Monoclinic WTi3Si4 from first principles

The starting structure is that of TiSi (Pnma), with 1/4 of the Ti replaced by W in one ordered arrangement.

Method
Structure relaxed by PBE in the program Quantum ESPRESSO. Relaxed separately: the machine-learned potential MACE-MPA-0 and rVV10 (VASP).

Computing times, on virtual CPUs of a shared server
Method | k-points | One run
PBE (Quantum ESPRESSO) | 8×11×6 | 4.1 min on 16 CPUs
rVV10 (VASP) | 8×11×6 | not given
r2SCAN (VASP) | 8×11×6 | not given
MACE-MPA-0 | n/a | under 1 s on 1 CPU
One run is the wall time to compute the 8-atom cell from scratch, at fixed geometry with those k-points, plus any analysis of its bands, orbitals and charges, which differs between methods.

The density of states is a broadened average over interpolated bands, and can be 20% or more from the value at the Fermi level itself. The k-mesh alone can make changes of about 3% in the density of states, so its trend here is hardly resolved.

Properties
Property | PBE | MACE-MPA-0 | rVV10
Formation energy (eV/atom) | −0.576 | −0.602 | −0.464
Volume per atom (Å³) | 14.65 | 14.42 | 14.76
Bulk modulus (GPa) | n/a | 163 | n/a
Density of states at E_F (states/eV per atom) | 0.58 | n/a | 0.59

It has no band gap in PBE, and the states at the Fermi level are mainly Ti d and W d.

Stability
At 0 K, MACE-MPA-0 finds it unstable, with imaginary vibration in a supercell of 64 atoms (down to 71i cm⁻¹).

Structure
data_WTi3Si4
_symmetry_space_group_name_H-M 'Pm'
_symmetry_Int_Tables_number 6
_cell_length_a 4.96
_cell_length_b 3.683
_cell_length_c 6.416
_cell_angle_alpha 90
_cell_angle_beta 90.64
_cell_angle_gamma 90
loop_
_atom_site_label
_atom_site_fract_x
_atom_site_fract_y
_atom_site_fract_z
Si1 0.8582 0.5 0.5447
Si2 0.1455 0 0.4551
Si3 0.3543 0 0.9561
Si4 0.6446 0.5 0.0434
Ti1 0.3697 0.5 0.6762
Ti2 0.8703 0 0.8246
Ti3 0.1307 0.5 0.1761
W1 0.6267 0 0.3239